Pb5Ti3Mn2O15 (Pmm2)

The starting structure is that of Pb5HfTi4O15 (Pmm2), with the Ti on one of its sites replaced by Mn, and Hf replaced by Ti.

Method
VASP relaxed the atoms and the lattice in PBE+U, with PBE PAW potentials (O, Ti_pv, Mn_pv, Pb_d), a 520 eV cutoff, Gaussian smearing of 0.05 eV, U = 3.9 eV on Mn d and 6×1×5 k-points along the computed cell's own vectors. r2SCAN was run once at that geometry, with no U, from the same starting spins. The spins are collinear and spin–orbit coupling is left out, so no moment has an orbital part. An atom's moment is the part within a sphere round it, so the atoms' moments needn't add up to the cell's. In a test, such moments on V to Ni lay typically 0.2 to 0.4 μB from measured ordered moments. In a test, a search of spin orders like the one below ended with antiparallel spins for three in four known antiferromagnets, and with parallel ones for seven in eight ferromagnets.

Computing times, on virtual CPUs of a shared Intel Xeon server
Method | k-points | Work | Runs | Total CPU time
PBE+U (VASP) | 6×1×5 | 1 cell of 25 atoms, relaxed | 5 | 3.4 h
r2SCAN (VASP) | 6×1×5 | 1 cell of 25 atoms, fixed geometry | 1 | 2.4 h
A total includes any relaxation, mostly from another method's geometry, and further runs for band edges, spin states, other properties or references, whose cells and meshes can differ.

In a metal, r2SCAN tends to overstate moments. The PBE+U formation energy is against the pure elements, each relaxed by the same method but with no U on Mn. It includes the fitted corrections of Wang et al. (2021) that the Materials Project uses: −0.687 eV for each O and −1.668 eV for each Mn. In a test on known compounds, such values lay typically 0.05 eV per atom from measured enthalpies, and over 0.18 in one case of ten. It doesn't show whether the crystal is stable against other compounds.

Results
Net spin moment of the 25-atom cell: PBE+U gives 6.07 μB, r2SCAN gives 6.06 μB
Formation energy: PBE+U gives −2.280 eV/atom
Volume: PBE+U gives 13.49 Å³ per atom

In PBE+U the state given has parallel spins, and no gap or one of under 0.1 eV. Its spins started with sizes of 0.6 μB on Ti and 5 μB on Mn. The crystal was first relaxed from a start with parallel spins, and one other pattern of signs was then tried at that geometry. The first state is the one given. The other had antiparallel spins that cancel, and lay 38 meV per atom of Mn above it. An order that wasn't tried may lie lower. The relaxation kept the symmetry of the atoms and their starting spins. Any distortions of under 0.02 Å were then averaged out.

Structure
The crystal is orthorhombic (Pmm2). Its 25-atom cell in JSON:
{"lattice_angstrom": [[3.8276, 0.0, 0.0], [0.0, 19.2004, 0.0], [0.0, 0.0, 4.5874]], "species": ["O", "O", "O", "O", "O", "O", "O", "O", "O", "O", "O", "O", "O", "O", "O", "Ti", "Ti", "Ti", "Mn", "Mn", "Pb", "Pb", "Pb", "Pb", "Pb"], "fractional": [[0.5, 0.0, 0.1291], [0.5, 0.2025, 0.1293], [0.5, 0.402, 0.1309], [0.5, 0.598, 0.1309], [0.5, 0.7975, 0.1293], [0.0, 0.0, 0.6192], [0.0, 0.2022, 0.6195], [0.0, 0.4018, 0.6134], [0.0, 0.5982, 0.6134], [0.0, 0.7978, 0.6195], [0.5, 0.8988, 0.6139], [0.5, 0.1012, 0.6139], [0.5, 0.3039, 0.6119], [0.5, 0.5, 0.6114], [0.5, 0.6961, 0.6119], [0.5, 0.2027, 0.5121], [0.5, 0.7973, 0.5121], [0.5, 0.0, 0.5119], [0.5, 0.402, 0.5248], [0.5, 0.598, 0.5248], [0.0, 0.8985, 0.9603], [0.0, 0.1015, 0.9603], [0.0, 0.305, 0.9712], [0.0, 0.5, 0.9839], [0.0, 0.695, 0.9712]]}

Spin moments in μB, in the same order of atoms:
PBE+U: 0.00 −0.01 −0.08 −0.08 −0.01 0.00 0.00 −0.10 −0.10 0.00 0.00 0.00 −0.04 −0.10 −0.04 0.01 0.01 0.00 3.24 3.24 0.00 0.00 0.00 0.01 0.00
r2SCAN: 0.00 0.00 0.04 0.04 0.00 0.00 0.00 −0.03 −0.03 0.00 0.00 0.00 0.01 −0.02 0.01 0.01 0.01 0.00 2.89 2.89 0.00 0.00 0.01 0.02 0.01